Relaxed structures: Hf2FeIr

In Hf2FeIr, one Hf atom in 16 was replaced by Ti or Zr. All runs used one cell of 32 atoms, in which the atoms and the lattice relaxed.

Ti substituting for Hf in Hf2FeIr (Fm-3m), 1 in 16, spin-polarized, relaxed in r2SCAN (VASP) (doubtful):
{"group": "F-43m", "cell": {"a": 12.825}, "sites": [["Fe", "16e", 0.1224, 0.1224, 0.1224], ["Fe", "16e", 0.125, 0.125, 0.625], ["Hf", "4b", 0, 0, 0.5], ["Hf", "4c", 0.25, 0.25, 0.25], ["Hf", "4d", 0.25, 0.25, 0.75], ["Hf", "24f", 0, 0, 0.2482], ["Hf", "24g", 0.0004, 0.25, 0.75], ["Ir", "16e", 0.1242, 0.1242, 0.8758], ["Ir", "16e", 0.1253, 0.1253, 0.3747], ["Ti", "4a", 0, 0, 0]]}

Ti substituting for Hf in Hf2FeIr (Fm-3m), 1 in 16, spin-polarized, relaxed in PBEsol (Quantum ESPRESSO):
{"group": "F-43m", "cell": {"a": 12.707}, "sites": [["Fe", "16e", 0.1225, 0.1225, 0.1225], ["Fe", "16e", 0.1251, 0.1251, 0.6251], ["Hf", "4b", 0, 0, 0.5], ["Hf", "4c", 0.25, 0.25, 0.25], ["Hf", "4d", 0.25, 0.25, 0.75], ["Hf", "24f", 0, 0, 0.2482], ["Hf", "24g", 0.0004, 0.25, 0.75], ["Ir", "16e", 0.1237, 0.1237, 0.8763], ["Ir", "16e", 0.1252, 0.1252, 0.3748], ["Ti", "4a", 0, 0, 0]]}

Zr substituting for Hf in Hf2FeIr (Fm-3m), 1 in 16, spin-polarized, relaxed in r2SCAN (VASP):
{"group": "F-43m", "cell": {"a": 12.868}, "sites": [["Fe", "16e", 0.1249, 0.1249, 0.6249], ["Fe", "16e", 0.1256, 0.1256, 0.1256], ["Hf", "4b", 0, 0, 0.5], ["Hf", "4c", 0.25, 0.25, 0.25], ["Hf", "4d", 0.25, 0.25, 0.75], ["Hf", "24f", 0, 0, 0.2505], ["Hf", "24g", 0, 0.25, 0.75], ["Ir", "16e", 0.1249, 0.1249, 0.3751], ["Ir", "16e", 0.1256, 0.1256, 0.8744], ["Zr", "4a", 0, 0, 0]]}

Zr substituting for Hf in Hf2FeIr (Fm-3m), 1 in 16, spin-polarized, relaxed in PBEsol (Quantum ESPRESSO):
{"group": "F-43m", "cell": {"a": 12.751}, "sites": [["Fe", "16e", 0.1249, 0.1249, 0.6249], ["Fe", "16e", 0.1255, 0.1255, 0.1255], ["Hf", "4b", 0, 0, 0.5], ["Hf", "4c", 0.25, 0.25, 0.25], ["Hf", "4d", 0.25, 0.25, 0.75], ["Hf", "24f", 0, 0, 0.2504], ["Hf", "24g", 0, 0.25, 0.25], ["Ir", "16e", 0.1249, 0.1249, 0.3751], ["Ir", "16e", 0.1255, 0.1255, 0.8745], ["Zr", "4a", 0, 0, 0]]}
